Tetragonal Ni4ZnAl3 from first principles

The starting structure is that of NiAl (Pm-3m), with 1/4 of the Al replaced by Zn in one ordered arrangement.

Method
Structure relaxed by PBEsol in the program VASP. Relaxed separately: the machine-learned potential PET-OMat-S.

Computing times, on virtual CPUs of a shared server
Method | k-points | One run
PBEsol (VASP) | 6×6×12 | 1.9 min on 1 CPU
TPSS (VASP) | 6×6×12 | 5.5 min on 4 CPUs
PET-OMat-S | n/a | under 1 s on 1 CPU
One run is the wall time to compute the 8-atom cell from scratch, at fixed geometry with those k-points, plus any analysis of its bands, orbitals and charges, which differs between methods.

The density of states is a broadened average over interpolated bands, and can be 20% or more from the value at the Fermi level itself. The properties listed below are for a state with no moment on Ni.

Structure
data_Ni4ZnAl3
_symmetry_space_group_name_H-M 'P4/mmm'
_symmetry_Int_Tables_number 123
_cell_length_a 5.712
_cell_length_b 5.712
_cell_length_c 2.863
_cell_angle_alpha 90
_cell_angle_beta 90
_cell_angle_gamma 90
loop_
_atom_site_label
_atom_site_fract_x
_atom_site_fract_y
_atom_site_fract_z
Al1 0 0.5 0.5
Al2 0.5 0.5 0.5
Ni1 0.2528 0.2528 0
Zn1 0 0 0.5

Stability
At 0 K, PET-OMat-S finds no imaginary vibration in a supercell of 16 atoms.

Properties
Property | Method and value
Formation energy (eV/atom) | PBEsol gives −0.582, PET-OMat-S gives −0.557
Volume per atom (Å³) | PBEsol gives 11.68, PET-OMat-S gives 12.02
Bulk modulus (GPa) | PET-OMat-S gives 155
Density of states at E_F (states/eV per atom) | PBEsol gives 0.47

It has no band gap in PBEsol, and the states at the Fermi level are mainly Ni d.